Relaxed structures: Bi3SbS2Te4

In Bi3SbS2Te4, a fraction x of the Te atoms was replaced by Se. Every composition used one cell of 10 atoms with 4 of these sites, and the atoms and the lattice relaxed.

Bi3SbS2Te4 (Cm), relaxed in rev-vdW-DF2 (VASP):
{"group": "Cm", "cell": {"a": 19.969, "b": 4.266, "c": 7.39, "beta": 97.54}, "sites": [["Bi", "2a", 0.0988, 0.5, 0.2151], ["Bi", "2a", 0.3982, 0, 0.7791], ["Bi", "2a", 0.4059, 0.5, 0.3203], ["S", "2a", 0.3278, 0.5, 0.601], ["S", "2a", 0.4989, 0, 0.5002], ["Sb", "2a", 0.09, 0, 0.6857], ["Te", "2a", 0.1771, 0.5, 0.8816], ["Te", "2a", 0.1898, 0, 0.4147], ["Te", "2a", 0.3164, 0, 0.1066], ["Te", "2a", 0.497, 0.5, 0.9956]]}

Bi3SbS2Te4 (Cm), relaxed in r2SCAN+rVV10 (VASP):
{"group": "Cm", "cell": {"a": 20.309, "b": 4.246, "c": 7.354, "beta": 97.41}, "sites": [["Bi", "2a", 0.0919, 0, 0.6792], ["Bi", "2a", 0.1006, 0.5, 0.2197], ["Bi", "2a", 0.4043, 0, 0.7848], ["S", "2a", 0.0012, 0.5, 0.5019], ["S", "2a", 0.168, 0, 0.3979], ["Sb", "2a", 0.4103, 0.5, 0.3135], ["Te", "2a", 0.0028, 0, 0.005], ["Te", "2a", 0.1796, 0.5, 0.892], ["Te", "2a", 0.3146, 0.5, 0.5878], ["Te", "2a", 0.3266, 0, 0.1182]]}

Bi3SbS2Te4 (Cm), relaxed in optB88-vdW (CP2K):
{"group": "Cm", "cell": {"a": 20.259, "b": 4.346, "c": 7.506, "beta": 97.6}, "sites": [["Bi", "2a", 0.0979, 0.5, 0.2159], ["Bi", "2a", 0.3982, 0, 0.7799], ["Bi", "2a", 0.4063, 0.5, 0.3202], ["S", "2a", 0.3273, 0.5, 0.6009], ["S", "2a", 0.4991, 0, 0.4978], ["Sb", "2a", 0.0916, 0, 0.688], ["Te", "2a", 0.1773, 0.5, 0.8838], ["Te", "2a", 0.1888, 0, 0.4121], ["Te", "2a", 0.3175, 0, 0.107], ["Te", "2a", 0.4959, 0.5, 0.9943]]}

Bi3SbS2Te3Se (Cm), relaxed in r2SCAN+D3(BJ) (VASP):
{"group": "Cm", "cell": {"a": 20.028, "b": 4.203, "c": 7.286, "beta": 96.57}, "sites": [["Bi", "2a", 0.091, 0, 0.6758], ["Bi", "2a", 0.1035, 0.5, 0.2134], ["Bi", "2a", 0.4026, 0, 0.7853], ["S", "2a", 0.1706, 0, 0.3918], ["S", "2a", 0.4987, 0, 0.5041], ["Sb", "2a", 0.4056, 0.5, 0.3211], ["Se", "2a", 0.3238, 0.5, 0.5969], ["Te", "2a", 0.0007, 0, 0.0038], ["Te", "2a", 0.1819, 0.5, 0.8819], ["Te", "2a", 0.3215, 0, 0.1259]]}

Bi3SbS2Te3Se (Cm), relaxed in rev-vdW-DF2 (VASP):
{"group": "Cm", "cell": {"a": 19.726, "b": 4.229, "c": 7.333, "beta": 96.78}, "sites": [["Bi", "2a", 0.1004, 0.5, 0.2155], ["Bi", "2a", 0.3954, 0, 0.7838], ["Bi", "2a", 0.4069, 0.5, 0.3238], ["S", "2a", 0.001, 0.5, 0.4988], ["S", "2a", 0.3252, 0.5, 0.6057], ["Sb", "2a", 0.0945, 0, 0.679], ["Se", "2a", 0.1809, 0, 0.4053], ["Te", "2a", 0.182, 0.5, 0.8758], ["Te", "2a", 0.3144, 0, 0.116], ["Te", "2a", 0.4992, 0.5, 0.9965]]}

Bi3SbS2Te3Se (Cm), relaxed in r2SCAN+rVV10 (VASP):
{"group": "Cm", "cell": {"a": 20.06, "b": 4.208, "c": 7.297, "beta": 96.55}, "sites": [["Bi", "2a", 0.097, 0.5, 0.2151], ["Bi", "2a", 0.3965, 0, 0.7865], ["Bi", "2a", 0.4093, 0.5, 0.3246], ["S", "2a", 0.001, 0.5, 0.4953], ["S", "2a", 0.3294, 0.5, 0.6081], ["Sb", "2a", 0.0945, 0, 0.679], ["Se", "2a", 0.1761, 0, 0.4028], ["Te", "2a", 0.1785, 0.5, 0.8742], ["Te", "2a", 0.3182, 0, 0.1183], ["Te", "2a", 0.4993, 0.5, 0.9962]]}

Bi3SbS2Te3Se (Cm), relaxed in optB88-vdW (CP2K):
{"group": "Cm", "cell": {"a": 20.064, "b": 4.309, "c": 7.433, "beta": 96.69}, "sites": [["Bi", "2a", 0.0989, 0.5, 0.2149], ["Bi", "2a", 0.3952, 0, 0.7851], ["Bi", "2a", 0.4075, 0.5, 0.3242], ["S", "2a", 0.0006, 0.5, 0.4957], ["S", "2a", 0.3255, 0.5, 0.6083], ["Sb", "2a", 0.0962, 0, 0.6802], ["Se", "2a", 0.1797, 0, 0.4017], ["Te", "2a", 0.1817, 0.5, 0.876], ["Te", "2a", 0.3156, 0, 0.1173], ["Te", "2a", 0.499, 0.5, 0.9965]]}

Bi3SbS2Te2Se2 (Cm), relaxed in rev-vdW-DF2 (VASP):
{"group": "Cm", "cell": {"a": 19.673, "b": 4.178, "c": 7.243, "beta": 96.2}, "sites": [["Bi", "2a", 0.0939, 0.5, 0.2031], ["Bi", "2a", 0.4031, 0, 0.7948], ["Bi", "2a", 0.4085, 0.5, 0.3179], ["S", "2a", 0.0009, 0.5, 0.4995], ["S", "2a", 0.3319, 0.5, 0.614], ["Sb", "2a", 0.0918, 0, 0.6831], ["Se", "2a", 0.1745, 0, 0.3982], ["Se", "2a", 0.4993, 0.5, 0.9995], ["Te", "2a", 0.1819, 0.5, 0.8725], ["Te", "2a", 0.3142, 0, 0.1175]]}

Bi3SbS2Te2Se2 (Cm), relaxed in r2SCAN+rVV10 (VASP):
{"group": "Cm", "cell": {"a": 19.999, "b": 4.158, "c": 7.208, "beta": 95.89}, "sites": [["Bi", "2a", 0.0907, 0.5, 0.202], ["Bi", "2a", 0.4048, 0, 0.7972], ["Bi", "2a", 0.4103, 0.5, 0.319], ["S", "2a", 0.0008, 0.5, 0.4967], ["S", "2a", 0.336, 0.5, 0.618], ["Sb", "2a", 0.0917, 0, 0.6815], ["Se", "2a", 0.17, 0, 0.395], ["Se", "2a", 0.4993, 0.5, 0.0013], ["Te", "2a", 0.1784, 0.5, 0.8702], ["Te", "2a", 0.318, 0, 0.1192]]}

Bi3SbS2Te2Se2 (Cm), relaxed in optB88-vdW (CP2K):
{"group": "Cm", "cell": {"a": 20.019, "b": 4.253, "c": 7.351, "beta": 95.94}, "sites": [["Bi", "2a", 0.0926, 0.5, 0.202], ["Bi", "2a", 0.4035, 0, 0.7966], ["Bi", "2a", 0.4089, 0.5, 0.3194], ["S", "2a", 0.0004, 0.5, 0.4969], ["S", "2a", 0.3325, 0.5, 0.6177], ["Sb", "2a", 0.0929, 0, 0.6826], ["Se", "2a", 0.1733, 0, 0.3938], ["Se", "2a", 0.499, 0.5, 0.0009], ["Te", "2a", 0.1809, 0.5, 0.8709], ["Te", "2a", 0.3159, 0, 0.1192]]}

Bi3SbS2TeSe3 (Cm), relaxed in rev-vdW-DF2 (VASP):
{"group": "Cm", "cell": {"a": 19.308, "b": 4.142, "c": 7.173, "beta": 97.01}, "sites": [["Bi", "2a", 0.0952, 0.5, 0.2075], ["Bi", "2a", 0.3991, 0, 0.7935], ["Bi", "2a", 0.4041, 0.5, 0.3091], ["S", "2a", 0.3257, 0.5, 0.6062], ["S", "2a", 0.4976, 0, 0.4996], ["Sb", "2a", 0.0945, 0, 0.688], ["Se", "2a", 0.1788, 0, 0.4033], ["Se", "2a", 0.3201, 0, 0.1112], ["Se", "2a", 0.4984, 0.5, 0.9976], ["Te", "2a", 0.1864, 0.5, 0.884]]}

Bi3SbS2TeSe3 (Cm), relaxed in r2SCAN+rVV10 (VASP):
{"group": "Cm", "cell": {"a": 19.615, "b": 4.12, "c": 7.138, "beta": 96.85}, "sites": [["Bi", "2a", 0.094, 0, 0.6907], ["Bi", "2a", 0.0996, 0.5, 0.205], ["Bi", "2a", 0.408, 0, 0.793], ["S", "2a", 0.0024, 0.5, 0.5031], ["S", "2a", 0.1703, 0, 0.3913], ["Sb", "2a", 0.4056, 0.5, 0.3125], ["Se", "2a", 0.0016, 0, 0.0007], ["Se", "2a", 0.1759, 0.5, 0.8886], ["Se", "2a", 0.3256, 0.5, 0.5982], ["Te", "2a", 0.317, 0, 0.1169]]}

Bi3SbS2TeSe3 (Cm), relaxed in optB88-vdW (CP2K):
{"group": "Cm", "cell": {"a": 19.53, "b": 4.217, "c": 7.294, "beta": 97.03}, "sites": [["Bi", "2a", 0.0948, 0.5, 0.208], ["Bi", "2a", 0.399, 0, 0.7937], ["Bi", "2a", 0.4041, 0.5, 0.3091], ["S", "2a", 0.3257, 0.5, 0.608], ["S", "2a", 0.4961, 0, 0.4957], ["Sb", "2a", 0.0965, 0, 0.6892], ["Se", "2a", 0.1787, 0, 0.4021], ["Se", "2a", 0.3205, 0, 0.1093], ["Se", "2a", 0.4983, 0.5, 0.9998], ["Te", "2a", 0.1864, 0.5, 0.885]]}

Bi3SbS2Se4 (Cm), relaxed in rev-vdW-DF2 (VASP):
{"group": "Cm", "cell": {"a": 19.064, "b": 4.096, "c": 7.103, "beta": 97.12}, "sites": [["Bi", "2a", 0.0991, 0.5, 0.2061], ["Bi", "2a", 0.3978, 0, 0.7936], ["Bi", "2a", 0.4026, 0.5, 0.3071], ["S", "2a", 0.0008, 0.5, 0.499], ["S", "2a", 0.3227, 0.5, 0.6056], ["Sb", "2a", 0.0977, 0, 0.6938], ["Se", "2a", 0.1793, 0.5, 0.8817], ["Se", "2a", 0.184, 0, 0.4072], ["Se", "2a", 0.3165, 0, 0.1072], ["Se", "2a", 0.4994, 0.5, 0.9988]]}

Bi3SbS2Se4 (Cm), relaxed in r2SCAN+rVV10 (VASP):
{"group": "Cm", "cell": {"a": 19.335, "b": 4.072, "c": 7.07, "beta": 96.94}, "sites": [["Bi", "2a", 0.0963, 0.5, 0.2061], ["Bi", "2a", 0.399, 0, 0.7951], ["Bi", "2a", 0.4047, 0.5, 0.3075], ["S", "2a", 0.0006, 0.5, 0.4959], ["S", "2a", 0.3264, 0.5, 0.6078], ["Sb", "2a", 0.0976, 0, 0.6933], ["Se", "2a", 0.1757, 0.5, 0.8795], ["Se", "2a", 0.1799, 0, 0.4065], ["Se", "2a", 0.3204, 0, 0.1078], ["Se", "2a", 0.4994, 0.5, 0.0004]]}

Bi3SbS2Se4 (Cm), relaxed in optB88-vdW (CP2K):
{"group": "Cm", "cell": {"a": 19.223, "b": 4.168, "c": 7.228, "beta": 97.19}, "sites": [["Bi", "2a", 0.0989, 0.5, 0.2066], ["Bi", "2a", 0.3971, 0, 0.7936], ["Bi", "2a", 0.4024, 0.5, 0.3066], ["S", "2a", 0.0003, 0.5, 0.4966], ["S", "2a", 0.3224, 0.5, 0.6059], ["Sb", "2a", 0.0995, 0, 0.6951], ["Se", "2a", 0.1798, 0.5, 0.883], ["Se", "2a", 0.1838, 0, 0.4064], ["Se", "2a", 0.3167, 0, 0.1064], ["Se", "2a", 0.499, 0.5, 0.9999]]}
